Crystal record: Mg2SbAs3 (Cmc21)

Mg2SbAs3 was derived from Mg2SbN3 (Cmc21) by replacing N by As.

We optimised the atoms and lattice with plane-wave r2SCAN in VASP, keeping the symmetry. We then ran G0W0@PBEsol (VASP) on the result. For comparison we relaxed it with PBEsol (VASP).

Computing times, on virtual CPUs of a shared Intel Xeon server
Method | k-points | One run
r2SCAN (VASP) | 5×5×5 | not given
PBEsol (VASP) | 5×5×5 | not given
GLLB-SC (GPAW) | 5×5×5 | 3.1 min on 6 CPUs
mTASK (VASP) | 5×5×5 | not given
DD-r2SCANH (VASP) | 3×3×3 | not given
HSE06 (VASP) | 3×3×3 | not given
G0W0@PBEsol (VASP) | 2×2×2 | not given
evGW@r2SCAN (VASP) | 2×2×2 | not given
One run is the wall time to compute the 12-atom cell from scratch, at fixed geometry with those k-points, plus any analysis of its bands, orbitals and charges, which differs between methods. One run of DD-r2SCANH (VASP) leaves out the run for its permittivity. Semilocal runs correct the energies, forces and stresses of HSE06 (VASP) for a coarse k-mesh, and a single run's time leaves them out.

The G0W0@PBEsol k-mesh misses a band edge, which was reached by a step of 0.46 eV along the r2SCAN bands. Spin-orbit coupling is left out of the properties listed below, though the crystal holds Sb.

Orthorhombic, Cmc21 (No. 36), with a = 12.863 Å, b = 7.379 Å, c = 6.975 Å
As 4a (0, 0.328, 0.124), 8b (0.3346, 0.325, 0.119)
Mg 8b (0.3311, 0.342, 0.492)
Sb 4a (0, 0.667, 0.007)

Mg has 4 As at 2.61 to 2.67 Å; Sb has 4 As at 2.55 to 2.67 Å.

Property | Method and value
Band gap (eV) | r2SCAN gives 0.77, G0W0@PBEsol gives 0.99, PBEsol gives 0.45
Formation energy (eV/atom) | r2SCAN gives −0.348, PBEsol gives −0.177
Volume per atom (Å³) | r2SCAN gives 27.58, PBEsol gives 27.52
Bulk modulus (GPa) | r2SCAN gives 50, PBEsol gives 47
Harmonic-mean electron mass (m_e) | r2SCAN gives 0.387, PBEsol gives 0.357
Harmonic-mean hole mass (m_e) | PBEsol gives 0.27

In r2SCAN the gap is indirect; the valence edge is mainly As p; the conduction edge is mainly As p and Sb s. evGW@r2SCAN tends to overestimate gaps. The self-consistent evGW@r2SCAN in the program VASP gives a band gap of 1.35 eV. mTASK in the program VASP disagrees on the band gap, giving 1.33 eV.

At 0 K, PBEsol finds no imaginary vibration at the zone centre.